Magnetic moments of Ba3VO4F (I4/mcm)

The starting structure is that of Sr3AlO4F (I4/mcm), with Al replaced by V, and Sr replaced by Ba.

Method
VASP relaxed the atoms and the lattice in PBE+U, with PBE PAW potentials (O, F, V_pv, Ba_sv_GW), a 520 eV cutoff, Gaussian smearing of 0.05 eV, U = 3.25 eV on V d and 4×4×4 k-points along the computed cell's own vectors. r2SCAN was run once at that geometry, with no U, from the same starting spins. The spins are collinear and spin–orbit coupling is left out, so no moment has an orbital part. An atom's moment is the part within a sphere round it, so the atoms' moments needn't add up to the cell's. In a test, such moments on V to Ni lay typically 0.2 to 0.4 μB from measured ordered moments. In a test, a search of spin orders like the one below ended with antiparallel spins for three in four known antiferromagnets, and with parallel ones for seven in eight ferromagnets.

Computing times, on virtual CPUs of a shared Intel Xeon server
Method | k-points | Work | Runs | Total CPU time
PBE+U (VASP) | 4×4×4 | 1 cell of 18 atoms, relaxed | 3 | 97 min
r2SCAN (VASP) | 4×4×4 | 1 cell of 18 atoms, fixed geometry | 1 | 87 min
A total includes any relaxation, mostly from another method's geometry, and further runs for band edges, spin states, other properties or references, whose cells and meshes can differ.

The PBE+U formation energy is against the pure elements, each relaxed by the same method but with no U on V. It includes the fitted corrections of Wang et al. (2021) that the Materials Project uses: −0.687 eV for each O, −0.462 eV for each F and −1.700 eV for each V. In a test on known compounds, such values lay typically 0.05 eV per atom from measured enthalpies, and over 0.18 in one case of ten. It doesn't show whether the crystal is stable against other compounds.

Results
Property | Method and value
Net spin moment of the 18-atom cell | PBE+U gives 4.00 μB, r2SCAN gives 3.99 μB
Formation energy | PBE+U gives −3.053 eV/atom
Volume | PBE+U gives 17.83 Å³ per atom

In PBE+U the state given has parallel spins, and a gap at the computed k-points. Its spins started with sizes of 3 μB on V. The crystal was first relaxed from a start with parallel spins, and one other pattern of signs was then tried at that geometry. The first state is the one given. The other had antiparallel spins that cancel, and lay within 1 meV per atom of V of it, above or below. So small a difference leaves the true order open. The relaxation kept the symmetry of the atoms and their starting spins. Any distortions of under 0.02 Å were then averaged out.

Structure
The crystal is tetragonal (I4/mcm). Its 18-atom cell in fractional coordinates:
a, b, c = 7.963, 7.963, 7.963 Å; α, β, γ = 125.73°, 125.73°, 80.32°
O 0.5029 0.0029 0.2126
O 0.2096 0.7096 0.2126
O 0.4971 0.9971 0.7874
O 0.9971 0.2096 0.5
O 0.7096 0.4971 0.5
O 0.0029 0.7904 0.5
O 0.2904 0.5029 0.5
O 0.7904 0.2904 0.7874
F 0.5 0.5 0
F 0 0 0
V 0.75 0.25 0.5
V 0.25 0.75 0.5
Ba 0.8302 0.3302 0.1605
Ba 0.3302 0.1698 0.5
Ba 0.6698 0.8302 0.5
Ba 0.1698 0.6698 0.8395
Ba 0.25 0.25 0
Ba 0.75 0.75 0

Spin moments in μB, in the same order of atoms:
PBE+U: 0.00 0.00 0.00 0.00 0.00 0.00 0.00 0.00 0.00 0.00 1.82 1.82 0.00 0.00 0.00 0.00 0.00 0.00
r2SCAN: 0.01 0.01 0.01 0.01 0.01 0.01 0.01 0.01 0.00 0.00 1.73 1.73 0.01 0.01 0.01 0.01 0.00 0.00